Relaxed structures: Al6N5P

One point defect at a time was put into Al6N5P: Al vacancy (site 1 of 6); Al vacancy (site 2 of 6). The perfect cell has 36 atoms. Its lattice was held, and the atoms relaxed.

Al6N5P (Cm), relaxed in r2SCAN (VASP):
{"group": "Cm", "cell": {"a": 11.897, "b": 3.217, "c": 7.632, "beta": 104.67}, "sites": [["Al", "2a", 0.0288, 0.5, 0.0951], ["Al", "2a", 0.1113, 0.5, 0.7288], ["Al", "2a", 0.2309, 0, 0.4841], ["Al", "2a", 0.2888, 0, 0.0314], ["Al", "2a", 0.3942, 0.5, 0.7714], ["Al", "2a", 0.4427, 0.5, 0.3882], ["N", "2a", 0.0946, 0, 0.5832], ["N", "2a", 0.2698, 0.5, 0.8889], ["N", "2a", 0.3239, 0.5, 0.5253], ["N", "2a", 0.4217, 0, 0.2381], ["N", "2a", 0.48, 0, 0.84], ["P", "2a", 0.1533, 0, 0.1853]]}

A neutral Al vacancy (site 1 of 6) in Al6N5P (Cm), 36-atom cell, spin-polarized, relaxed in r2SCAN (VASP):
35
Lattice="-1.9258 0 7.3848 -5.9484 -4.8253 0.0055 5.9484 -4.8253 -0.0055" pbc="T T T"
Al 3.701 -6.434 0.21
Al -2.523 -4.864 0.289
Al 3.426 -3.178 0.283
Al 0.27 -8.19 0.716
Al 0.27 -4.677 0.716
P 1.626 -6.434 1.335
P -4.581 -5.335 1.313
P 1.367 -2.707 1.307
N -1.283 -8.042 1.78
N -1.283 -4.825 1.78
N -1.446 -1.608 1.941
Al -1.313 -6.434 2.909
Al 4.591 -4.793 2.942
Al -1.357 -3.249 2.948
Al -4.069 -4.877 3.545
Al 1.88 -3.165 3.54
Al 1.927 -6.434 3.581
N -2.991 -6.434 3.913
N 2.868 -4.755 3.855
N -3.081 -3.287 3.86
N 0.12 -6.434 4.328
N -5.851 -4.808 4.315
N 0.097 -3.234 4.309
Al 0.033 -8.046 5.407
Al 0.033 -4.821 5.407
Al -0.069 -1.608 5.389
Al -2.649 -6.434 5.743
Al 3.287 -4.822 5.692
Al -2.662 -3.221 5.697
N -1.839 -1.608 6.013
N -1.739 -8.051 6.235
N -1.739 -4.816 6.235
N -4.368 -6.434 6.581
N 1.578 -4.788 6.623
N -4.37 -3.254 6.629

A neutral Al vacancy (site 1 of 6) in Al6N5P (Cm), 36-atom cell, spin-polarized, relaxed in PBE (VASP):
35
Lattice="-1.9416 0 7.4401 -5.9923 -4.8605 0.0068 5.9923 -4.8605 -0.0068" pbc="T T T"
Al 3.742 -6.481 0.218
Al -2.544 -4.9 0.293
Al 3.448 -3.201 0.286
Al 0.269 -8.249 0.719
Al 0.269 -4.713 0.719
P 1.637 -6.481 1.347
P -4.62 -5.374 1.323
P 1.373 -2.727 1.316
N -1.294 -8.101 1.795
N -1.294 -4.86 1.795
N -1.456 -1.62 1.955
Al -1.322 -6.481 2.93
Al 4.625 -4.84 2.957
Al -1.367 -3.261 2.964
Al 1.945 -6.481 3.609
Al -4.101 -4.914 3.571
Al 1.892 -3.187 3.565
N -3.013 -6.481 3.941
N 2.888 -4.788 3.882
N -3.105 -3.313 3.889
N -5.895 -4.844 4.349
N 0.097 -3.257 4.342
N 0.121 -6.481 4.359
Al 0.034 -8.104 5.447
Al 0.034 -4.857 5.447
Al -0.072 -1.62 5.431
Al 3.31 -4.856 5.732
Al -2.682 -3.244 5.738
Al -2.67 -6.481 5.785
N -1.854 -1.62 6.061
N -1.752 -8.109 6.28
N -1.752 -4.852 6.28
N -4.403 -6.481 6.632
N 1.588 -4.825 6.676
N -4.404 -3.276 6.683

A neutral Al vacancy (site 2 of 6) in Al6N5P (Cm), 36-atom cell, spin-polarized, relaxed in r2SCAN (VASP):
35
Lattice="-1.9258 0 7.3848 -5.9484 -4.8253 0.0055 5.9484 -4.8253 -0.0055" pbc="T T T"
Al -2.326 -4.825 0.202
Al 3.348 -6.395 0.27
Al 3.348 -3.256 0.27
Al 0.192 -7.894 0.703
Al 0.192 -1.756 0.703
P 1.289 -5.923 1.294
P -4.401 -4.825 1.327
P 1.289 -3.727 1.294
N -1.361 -8.042 1.767
N -1.361 -1.609 1.767
N -1.525 -4.825 1.928
Al -1.435 -6.466 2.934
Al 4.557 -4.825 2.89
Al -1.435 -3.185 2.934
Al 1.802 -6.381 3.527
Al 1.802 -3.269 3.527
Al -4.1 -4.825 3.573
N -3.159 -6.504 3.847
N -3.159 -3.147 3.847
N 2.88 -4.825 3.894
N 0.019 -6.45 4.296
N -5.906 -4.825 4.32
N 0.019 -3.2 4.296
Al -0.045 -8.038 5.393
Al -0.147 -4.825 5.376
Al -0.045 -1.612 5.393
Al -2.74 -6.437 5.684
Al 3.222 -4.825 5.724
Al -2.74 -3.213 5.684
N -1.917 -4.825 6
N -1.817 -8.033 6.222
N -1.817 -1.618 6.222
N -4.448 -6.471 6.616
N 1.502 -4.825 6.562
N -4.448 -3.18 6.616

A neutral Al vacancy (site 2 of 6) in Al6N5P (Cm), 36-atom cell, spin-polarized, relaxed in PBE (VASP):
35
Lattice="-1.9416 0 7.4401 -5.9923 -4.8605 0.0068 5.9923 -4.8605 -0.0068" pbc="T T T"
Al -2.329 -4.86 0.212
Al 3.369 -6.442 0.273
Al 3.369 -3.279 0.273
Al 0.19 -7.953 0.706
Al 0.19 -1.768 0.706
P 1.294 -5.968 1.303
P -4.434 -4.86 1.341
P 1.294 -3.753 1.303
N -1.372 -8.1 1.782
N -1.372 -1.621 1.782
N -1.535 -4.86 1.941
Al 4.592 -4.86 2.91
Al -1.446 -6.501 2.951
Al -1.446 -3.22 2.951
Al 1.813 -6.427 3.551
Al -4.126 -4.86 3.602
Al 1.813 -3.294 3.551
N -3.183 -6.553 3.875
N 2.901 -4.86 3.921
N -3.183 -3.168 3.875
N 0.018 -6.497 4.329
N 0.018 -3.224 4.329
N -5.95 -4.86 4.352
Al -0.044 -8.097 5.433
Al -0.151 -4.86 5.417
Al -0.044 -1.623 5.433
Al -2.761 -6.485 5.725
Al -2.761 -3.236 5.725
Al 3.243 -4.86 5.765
N -1.933 -4.86 6.047
N -1.831 -8.092 6.267
N -1.831 -1.629 6.267
N 1.511 -4.86 6.612
N -4.483 -6.516 6.669
N -4.483 -3.205 6.669
